SrCu2CdSb2 (P-3m1)

SrCu2CdSb2 was modelled from SrCu2SnSb2 (P-3m1) by replacing Sn by Cd.

r2SCAN: meta-GGA DFT (our DFT code), gave the structure
HSE06: hybrid DFT (our DFT code), relaxed for itself
PBEsol: plane-wave DFT (our DFT code), relaxed for itself
PET-MAD-S 1.6: machine-learned potential, relaxed for itself

Computing times, on virtual CPUs of a shared AMD EPYC server
Method | k-points | One run
r2SCAN (our DFT code) | 11×11×5 | 60 s on 1 CPU
PBEsol (our DFT code) | 11×11×5 | 55 s on 1 CPU
r2SCAN+SOC (our DFT code) | 11×11×5 | 1.9 min on 2 CPUs
HSE06 (our DFT code) | 9×9×4 | 2.1 min on 6 CPUs
PET-MAD-S 1.6 | n/a | under 1 s on 1 CPU
One run is the wall time to compute the 6-atom cell from scratch, at fixed geometry with those k-points, plus any analysis of its bands, orbitals and charges, which differs between methods.

A machine-learned potential finds that this structure, once disturbed, distorts and gains at least 6 meV per atom. HSE06 tends to make a metal's bands too wide and its moments too large, so a GGA is often nearer to measurement. The density of states is a broadened average over interpolated bands, and can be 20% or more from the value at the Fermi level itself.

data_SrCu2CdSb2
_symmetry_space_group_name_H-M 'P-3m1'
_symmetry_Int_Tables_number 164
_cell_length_a 4.453
_cell_length_b 4.453
_cell_length_c 7.979
_cell_angle_alpha 90
_cell_angle_beta 90
_cell_angle_gamma 120
loop_
_atom_site_label
_atom_site_fract_x
_atom_site_fract_y
_atom_site_fract_z
Cu1 0.3333 0.6667 0.3416
Sr1 0 0 0
Cd1 0 0 0.5
Sb1 0.6667 0.3333 0.2638

At 0 K, r2SCAN finds almost no stiffness against one strain.

Formation energy (eV/atom): r2SCAN gives −0.376, HSE06 gives −0.423, PBEsol gives −0.309, PET-MAD-S 1.6 gives −0.364
Volume per atom (Å³): r2SCAN gives 22.84, HSE06 gives 23.03, PBEsol gives 21.95, PET-MAD-S 1.6 gives 22.67
Density of states at E_F (states/eV per atom): r2SCAN gives 0.12, HSE06 gives 0.07, PBEsol gives 0.17
Highest phonon at Γ (cm⁻¹): PBEsol gives 163, PET-MAD-S 1.6 gives 149

It has no band gap in r2SCAN, and the states at the Fermi level are mainly Sb p and Cd s. It has none in HSE06 either. mBEEF in the program VASP has no result, as its relaxation didn't settle in 14 steps. MS-PBEl in the program VASP has no result, as its relaxation didn't settle in 14 steps.